Relaxed structures: CuGa5

One point defect at a time was put into CuGa5: Ga vacancy (10-fold site); Cu interstitial. The perfect cell has 24 atoms. Its lattice was held, and the atoms relaxed.

CuGa5 (I4/mcm), relaxed in r2SCAN (VASP):
{"group": "I4/mcm", "cell": {"a": 6.308, "c": 10.01}, "sites": [["Cu", "4a", 0, 0, 0.25], ["Ga", "4c", 0, 0, 0], ["Ga", "16l", 0.1494, 0.3506, 0.3604]]}

CuGa5 (I4/mcm), relaxed in PBEsol (VASP):
{"group": "I4/mcm", "cell": {"a": 6.271, "c": 10.046}, "sites": [["Cu", "4a", 0, 0, 0.25], ["Ga", "4c", 0, 0, 0], ["Ga", "16l", 0.1498, 0.3502, 0.3605]]}

CuGa5 (I4/mcm), relaxed in LDA (SIESTA):
{"group": "I4/mcm", "cell": {"a": 6.214, "c": 9.952}, "sites": [["Cu", "4a", 0, 0, 0.25], ["Ga", "4c", 0, 0, 0], ["Ga", "16l", 0.1497, 0.3503, 0.3605]]}

A neutral Ga vacancy (10-fold site) in CuGa5 (I4/mcm), 24-atom cell, relaxed in r2SCAN (VASP):
{"group": "P4/m", "cell": {"a": 6.308, "c": 10.01}, "sites": [["Cu", "2g", 0, 0, 0.2549], ["Cu", "2h", 0.5, 0.5, 0.2457], ["Ga", "1b", 0, 0, 0.5], ["Ga", "1c", 0.5, 0.5, 0], ["Ga", "1d", 0.5, 0.5, 0.5], ["Ga", "8l", 0.1412, 0.6709, 0.1337], ["Ga", "8l", 0.151, 0.357, 0.3564]]}

A neutral Ga vacancy (10-fold site) in CuGa5 (I4/mcm), 24-atom cell, relaxed in PBEsol (VASP):
{"group": "P4/m", "cell": {"a": 6.271, "c": 10.046}, "sites": [["Cu", "2g", 0, 0, 0.2551], ["Cu", "2h", 0.5, 0.5, 0.2452], ["Ga", "1b", 0, 0, 0.5], ["Ga", "1c", 0.5, 0.5, 0], ["Ga", "1d", 0.5, 0.5, 0.5], ["Ga", "8l", 0.1416, 0.6723, 0.1331], ["Ga", "8l", 0.1518, 0.356, 0.3576]]}

A neutral Ga vacancy (10-fold site) in CuGa5 (I4/mcm), 24-atom cell, relaxed in LDA (SIESTA):
{"group": "P4/m", "cell": {"a": 6.214, "c": 9.952}, "sites": [["Cu", "2g", 0, 0, 0.2544], ["Cu", "2h", 0.5, 0.5, 0.2452], ["Ga", "1b", 0, 0, 0.5], ["Ga", "1c", 0.5, 0.5, 0], ["Ga", "1d", 0.5, 0.5, 0.5], ["Ga", "8l", 0.1416, 0.6719, 0.133], ["Ga", "8l", 0.1515, 0.3562, 0.3576]]}

A neutral Cu interstitial in CuGa5 (I4/mcm), 24-atom cell, relaxed in r2SCAN (VASP):
{"group": "Amm2", "cell": {"a": 10.01, "b": 8.921, "c": 8.921}, "sites": [["Cu", "2a", 0, 0, 0.6265], ["Cu", "8f", 0.2535, 0.2412, 0.2454], ["Ga", "4c", 0.1343, 0, 0.1382], ["Ga", "4c", 0.1529, 0, 0.8489], ["Ga", "4c", 0.3613, 0, 0.3564], ["Ga", "4c", 0.3673, 0, 0.6602], ["Ga", "4d", 0, 0.2408, 0.255], ["Ga", "4e", 0.5, 0.2431, 0.2618], ["Ga", "8f", 0.1574, 0.1602, 0.4944], ["Ga", "8f", 0.3666, 0.1464, 0.0039]]}

A neutral Cu interstitial in CuGa5 (I4/mcm), 24-atom cell, relaxed in PBEsol (VASP):
{"group": "Amm2", "cell": {"a": 10.046, "b": 8.868, "c": 8.868}, "sites": [["Cu", "2a", 0, 0, 0.6291], ["Cu", "8f", 0.2544, 0.2439, 0.2464], ["Ga", "4c", 0.136, 0, 0.144], ["Ga", "4c", 0.1527, 0, 0.852], ["Ga", "4c", 0.3616, 0, 0.3535], ["Ga", "4c", 0.366, 0, 0.6561], ["Ga", "4d", 0, 0.2419, 0.2567], ["Ga", "4e", 0.5, 0.2447, 0.2573], ["Ga", "8f", 0.1553, 0.1611, 0.4947], ["Ga", "8f", 0.3662, 0.1476, 0.0025]]}

A neutral Cu interstitial in CuGa5 (I4/mcm), 24-atom cell, relaxed in LDA (SIESTA):
{"group": "Amm2", "cell": {"a": 9.952, "b": 8.788, "c": 8.788}, "sites": [["Cu", "2a", 0, 0, 0.6329], ["Cu", "8f", 0.254, 0.2441, 0.2452], ["Ga", "4c", 0.1353, 0, 0.1439], ["Ga", "4c", 0.1553, 0, 0.8523], ["Ga", "4c", 0.361, 0, 0.3531], ["Ga", "4c", 0.3665, 0, 0.6552], ["Ga", "4d", 0, 0.242, 0.2594], ["Ga", "4e", 0.5, 0.2439, 0.2572], ["Ga", "8f", 0.1552, 0.1599, 0.4948], ["Ga", "8f", 0.3661, 0.1478, 0.0019]]}
